Crystal record: W4RuRhAg2 (P4/mmm)

W4RuRhAg2 was built from W2RuNi (P4/mmm) by replacing Ni by Ag, then making a 1 + 1 superlattice of Ru and Rh (110) planes.

VASP relaxed the cell in r2SCAN, with PBE PAW potentials (Ru_pv, Rh_pv, Ag, W_sv), a 450 eV cutoff, Gaussian smearing of 0.1 eV. That geometry also served for the hybrid HSE06 (VASP). A copy was also relaxed with PBEsol (Quantum ESPRESSO) and the machine-learned potential PET-MAD-S 1.6.

Computing times, on virtual CPUs of a shared Intel Xeon server
Method | k-points | One run
r2SCAN (VASP) | 9×6×6 | not given
r2SCAN (GPAW) | 9×6×6 | 2 min on 8 CPUs
PBEsol (Quantum ESPRESSO) | 9×6×6 | not given
v2-sregTM (VASP) | 9×6×6 | not given
SCAN (GPAW) | 9×6×6 | 2.3 min on 8 CPUs
HSE06 (VASP) | 8×6×6 | not given
HSEsol (VASP) | 8×6×6 | not given
PET-MAD-S 1.6 | n/a | under 1 s on 1 CPU
One run is the wall time to compute the 8-atom cell from scratch, at fixed geometry with those k-points, plus any analysis of its bands, orbitals and charges, which differs between methods. HSE06 (VASP) takes its exact exchange from every second k-point along each axis. HSEsol (VASP) takes its exact exchange from every second k-point along each axis.

A machine-learned potential finds that this structure, once disturbed, distorts and gains at least 6 meV per atom. HSE06 tends to make a metal's bands too wide and its moments too large, so a GGA is often nearer to measurement. The density of states is a broadened average over interpolated bands, and can be 20% or more from the value at the Fermi level itself.

Formation energy (eV/atom): r2SCAN gives 0.447, PBEsol gives 0.373, PET-MAD-S 1.6 gives 0.510
Volume per atom (Å³): r2SCAN gives 15.37, PBEsol gives 15.08, PET-MAD-S 1.6 gives 15.29
Density of states within 0.4 eV of E_F (states/eV per atom): r2SCAN gives 0.72, HSE06 gives 0.52, PBEsol gives 0.77

It has no band gap in r2SCAN. It has none in HSE06 or HSEsol either.

At 0 K, PET-MAD-S 1.6 finds it unstable, with imaginary vibration at the zone centre (down to 47i cm⁻¹). In r2SCAN it is unstable against its elements.

The crystal is tetragonal (P4/mmm). Its primitive cell in extended XYZ format, in Å:
8
Lattice="4.0773 0 0 0 5.4916 0 0 0 5.4916" pbc="T T T"
Ag 0 0 0
Ag 0 2.746 2.746
Rh 0 2.746 0
Ru 0 0 2.746
W 2.039 1.35 1.395
W 2.039 4.141 4.096
W 2.039 4.141 1.395
W 2.039 1.35 4.096